CdPt5Sb (P4/mmm)

CdPt5Sb was built from MgPt5P (P4/mmm) by replacing Mg by Cd, then replacing P by Sb.

How was it computed?
r2SCAN: meta-GGA DFT (our DFT code), gave the structure
HSE06: hybrid DFT (our DFT code), relaxed for itself
PBEsol: plane-wave DFT (our DFT code), relaxed for itself
PET-OMat-S: machine-learned potential, relaxed for itself

Computing times, on virtual CPUs of a shared AMD EPYC server
Method | k-points | One run
r2SCAN (our DFT code) | 10×10×6 | 54 s on 1 CPU
r2SCAN (VASP) | 10×10×6 | not given
PBEsol (our DFT code) | 10×10×6 | 42 s on 1 CPU
r2SCAN+D3(BJ)-ATM (our DFT code) | 10×10×6 | 43 s on 1 CPU
TM (VASP) | 10×10×6 | not given
HSE12 (our DFT code) | 8×8×5 | 41 s on 6 CPUs
HSE06 (our DFT code) | 8×8×5 | 42 s on 6 CPUs
PET-OMat-S | n/a | under 1 s on 1 CPU
One run is the wall time to compute the 7-atom cell from scratch, at fixed geometry with those k-points, plus any analysis of its bands, orbitals and charges, which differs between methods.

HSE06 tends to make a metal's bands too wide and its moments too large, so a GGA is often nearer to measurement. The density of states is a broadened average over interpolated bands, and can be 20% or more from the value at the Fermi level itself.

What does the calculation predict?
Formation energy (eV/atom): r2SCAN gives −0.312, HSE06 gives −0.416, PBEsol gives −0.243, PET-OMat-S gives −0.251
Volume per atom (Å³): r2SCAN gives 17.44, HSE06 gives 17.31, PBEsol gives 17.14, PET-OMat-S gives 17.89
Bulk modulus (GPa): HSE06 gives 193, PBEsol gives 200, PET-OMat-S gives 168
Density of states at E_F (states/eV per atom): r2SCAN gives 0.39, HSE06 gives 0.32, PBEsol gives 0.43
Shear modulus (GPa): HSE06 gives 63, PBEsol gives 64, PET-OMat-S gives 51
Debye temperature from elasticity (K): HSE06 gives 252, PBEsol gives 255, PET-OMat-S gives 229
Highest phonon at Γ (cm⁻¹): r2SCAN gives 203, HSE06 gives 209, PBEsol gives 206, PET-OMat-S gives 193

It has no band gap in r2SCAN, and the states at the Fermi level are mainly Pt d. It has none in HSE12 or HSE06 either.

What is known of its stability?
At 0 K, r2SCAN finds no imaginary vibration at the zone centre.

Where are the atoms?
Tetragonal, P4/mmm (No. 123), with a = 3.990 Å, c = 7.666 Å
Cd 1a (0, 0, 0)
Sb 1d (1/2, 1/2, 1/2)
Pt 1c (1/2, 1/2, 0), 4i (0, 1/2, 0.267)